Magnetic moments of BaYMn2O6 (C2/m)

The starting structure is Materials Project mp-555455.

Method
VASP relaxed the atoms and the lattice in PBE+U, with PBE PAW potentials (O, Mn_pv, Y_sv, Ba_sv_GW), a 520 eV cutoff, Gaussian smearing of 0.05 eV, U = 3.9 eV on Mn d and 4×4×3 k-points along the computed cell's own vectors. r2SCAN was run once at that geometry, with no U, from the same starting spins. The spins are collinear and spin–orbit coupling is left out, so no moment has an orbital part. An atom's moment is the part within a sphere round it, so the atoms' moments needn't add up to the cell's. In a test, such moments on V to Ni lay typically 0.2 to 0.4 μB from measured ordered moments. In a test, a search of spin orders like the one below ended with antiparallel spins for three in four known antiferromagnets, and with parallel ones for seven in eight ferromagnets.

Computing times, on virtual CPUs of a shared Intel Xeon server
Method | k-points | Work | Runs | Total CPU time
PBE+U (VASP) | 4×4×3 | 1 cell of 20 atoms, relaxed | 5 | 2.1 h
r2SCAN (VASP) | 4×4×3 | 1 cell of 20 atoms, fixed geometry | 1 | 53 min
A total includes any relaxation, mostly from another method's geometry, and further runs for band edges, spin states, other properties or references, whose cells and meshes can differ.

In a metal, r2SCAN tends to overstate moments. The PBE+U formation energy is against the pure elements, each relaxed by the same method but with no U on Mn. It includes the fitted corrections of Wang et al. (2021) that the Materials Project uses: −0.687 eV for each O and −1.668 eV for each Mn. In a test on known compounds, such values lay typically 0.05 eV per atom from measured enthalpies, and over 0.18 in one case of ten. It doesn't show whether the crystal is stable against other compounds.

Structure
The crystal is monoclinic, C2/m (No. 12), with a = 7.966 Å, b = 7.753 Å, c = 7.815 Å, β = 90.4°. These and the sites are of the conventional cell, and the computed one has 20 atoms.

Element | Site | Position | Spin moment in PBE+U (μB) | Spin moment in r2SCAN (μB)
O | 4i | 0.0367, 0, 0.2427 | −0.10 | −0.02
O | 4h | 0, 0.1947, 1/2 | −0.12 | −0.05
O | 4g | 0, 0.2683, 0 | −0.04 | 0.03
O | 4i | 0.4571, 0, 0.3026 | −0.07 | 0.00
O | 8j | 0.2468, 0.2857, 0.2869 | −0.08 | −0.01
Mn | 8j | 0.0022, 0.2519, 0.7419 | 3.66 | 3.42
Y | 4i | 0.2290, 0, 0.4906 | 0.04 | 0.03
Ba | 4i | 0.7525, 0, 0.0067 | 0.00 | 0.00

Results
Property | Method and value
Net spin moment of the 20-atom cell | PBE+U gives 14.00 μB, r2SCAN gives 13.99 μB
Formation energy | PBE+U gives −2.716 eV/atom
Volume | PBE+U gives 12.07 Å³ per atom

In PBE+U the state given has parallel spins, and no gap or one of under 0.1 eV. Its spins started with sizes of 5 μB on Mn. The crystal was first relaxed from a start with parallel spins, and two other patterns of signs were then tried at that geometry. The first state is the one given. The nearest other had antiparallel spins that cancel, and lay 56 meV per atom of Mn above it. An order that wasn't tried may lie lower. The relaxation kept the symmetry of the atoms and their starting spins. Any distortions of under 0.02 Å were then averaged out.